Relaxed structures: NbSe2

Sheets with different numbers of (0001) layers were taken from layered NbSe2, stacked as in the bulk. Each sheet stands free in vacuum, and its atoms and in-plane lattice relaxed.

A sheet of NbSe2 (P-6m2), 5 layers, relaxed in PBE+D3(BJ) (GPAW):
15
Lattice="3.4173 0 0 -1.7087 2.9595 0 0 0 40.8653" pbc="T T F"
Se 0 1.973 6.433
Nb 0 0 8.136
Se 0 1.973 9.804
Se 1.709 0.987 12.55
Nb 0 0 14.221
Se 1.709 0.987 15.908
Se 0 0 18.75
Nb 0 1.973 20.433
Se 0 0 22.115
Se 1.709 0.987 24.957
Nb 0 0 26.644
Se 1.709 0.987 28.316
Se 0 1.973 31.061
Nb 0 0 32.729
Se 0 1.973 34.432
